Computed properties of CrSeSO8 (Cm)

This crystal was modelled from RhS2O8 (C2/m) by replacing 50% of the S by Se in an ordered pattern, then replacing Rh by Cr.

Method
The geometry is from rev-vdW-DF2 (VASP, 520 eV cutoff) under symmetry constraints. Values from r2SCAN+D3(BJ) (VASP) follow a separate relaxation.

Computing times, on virtual CPUs of a shared AMD EPYC server
Method | k-points | One run
rev-vdW-DF2 (VASP) | 5×5×6 | not given
r2SCAN+D3(BJ) (VASP) | 5×5×6 | not given
r2SCAN0 (VASP) | 3×3×3 | not given
HSE06+D3(BJ) (VASP) | 3×3×4 | not given
PBEsol+DMFT (w2dynamics) | 8×6×6 | 23 min on 8 CPUs
One run is the wall time to compute the 11-atom cell from scratch, at fixed geometry with those k-points, plus any analysis of its bands, orbitals and charges, which differs between methods. Semilocal runs correct the energies, forces and stresses of HSE06+D3(BJ) (VASP) for a coarse k-mesh, and a single run's time leaves them out. DMFT's k-points and times are for primitive cells, which can have fewer atoms, and one run covers its bands and all the iterations of its loop.

rev-vdW-DF2 often misses the gap of magnetic compounds like this one. The formation energy's elemental references include the S8 molecule. Optical values are for the mean permittivity over polarisations, from direct transitions, broadened by 0.1 eV or more, and lack excitons, local fields and phonons. They have a k-mesh of their own (8×8×8), which can leave them a few per cent off. In tests on transparent crystals, the index at 589 nm was typically 11% too high in PBEsol and 6% too high in r2SCAN. Where d or f shells are partly filled, semilocal DFT can put their empty levels several eV too low, or make an insulator a metal, and the spectrum is then far off. In tests on known crystals, the index and extinction at 193 nm were typically 0.1 off, and at times 0.6. The spins were started parallel, and another order may lie lower.

Properties
Property | rev-vdW-DF2 | r2SCAN+D3(BJ)
Formation energy (eV/atom) | −1.133 | −1.170
Spin moment per atom (μB) | 0.18 | 0.18
Volume per atom (Å³) | 13.34 | 13.00
Reflectance at 589 nm (%) | 13.6 | 10.0
Refractive index at 589 nm | 2.16 | 1.92
Extinction coefficient at 193 nm | 0.72 | 0.76

It has no band gap in rev-vdW-DF2. Dynamical mean-field theory (PBEsol+DMFT in w2dynamics; U = 5.7 eV and J = 0.7 eV on Cr d; a static U of 8 eV on O p and 3 eV on S p and 3 eV on Se p) describes the paramagnet at 600 K. Such results depend on U and J, and some true Mott insulators stay metals. The paramagnet is a bad metal, in which d electrons of Cr scatter too strongly to form quasiparticles, so it has no mass enhancement. It has unscreened d moments of up to 2.0 μB.

Structure
{"space_group": "Cm (No. 8)", "abc_angstrom": [8.877, 7.212, 4.627], "angles": [90, 97.89, 90], "sites": [["O", "2a", 0.1719, 0, 0.2811], ["O", "2a", 0.83, 0, 0.6789], ["O", "2a", 0.3948, 0, 0.7462], ["O", "2a", 0.633, 0, 0.2677], ["O", "4b", 0.1054, 0.173, 0.7879], ["O", "4b", 0.3787, 0.3392, 0.227], ["Se", "2a", 0.2136, 0, 0.6498], ["S", "2a", 0.7932, 0, 0.351], ["Cr", "2a", 0.9952, 0, 0.9954]]}

Cr has 6 O at 1.91 to 1.97 Å; Se has 4 O at 1.61 to 1.75 Å; S has 4 O at 1.42 to 1.54 Å.